Relaxed structures: CV2

In CV2, every V atom was replaced by Cr or Ta. Each began in the structure of CV2, and the atoms and the lattice relaxed within its symmetry.

CCr2 (P-3m1), relaxed in PBEsol (VASP):
{"group": "P-3m1", "cell": {"a": 2.798, "c": 4.211}, "sites": [["C", "1a", 0, 0, 0], ["Cr", "2d", "1/3", "2/3", 0.7466]]}

CCr2 (P-3m1), relaxed in r2SCAN (VASP):
{"group": "P-3m1", "cell": {"a": 2.821, "c": 4.228}, "sites": [["C", "1a", 0, 0, 0], ["Cr", "2d", "1/3", "2/3", 0.746]]}

CCr2 (P-3m1), relaxed in PBE (CP2K):
{"group": "P-3m1", "cell": {"a": 2.828, "c": 4.257}, "sites": [["C", "1a", 0, 0, 0], ["Cr", "2d", "1/3", "2/3", 0.7468]]}

CTa2 (P-3m1), relaxed in PBE (CP2K):
{"group": "P-3m1", "cell": {"a": 3.113, "c": 4.959}, "sites": [["C", "1a", 0, 0, 0], ["Ta", "2d", "1/3", "2/3", 0.7474]]}

CTa2 (P-3m1), held on the lattice of CV2, relaxed in r2SCAN (VASP):
{"group": "P-3m1", "cell": {"a": 2.879, "c": 4.505}, "sites": [["C", "1a", 0, 0, 0], ["Ta", "2d", "1/3", "2/3", 0.7362]]}
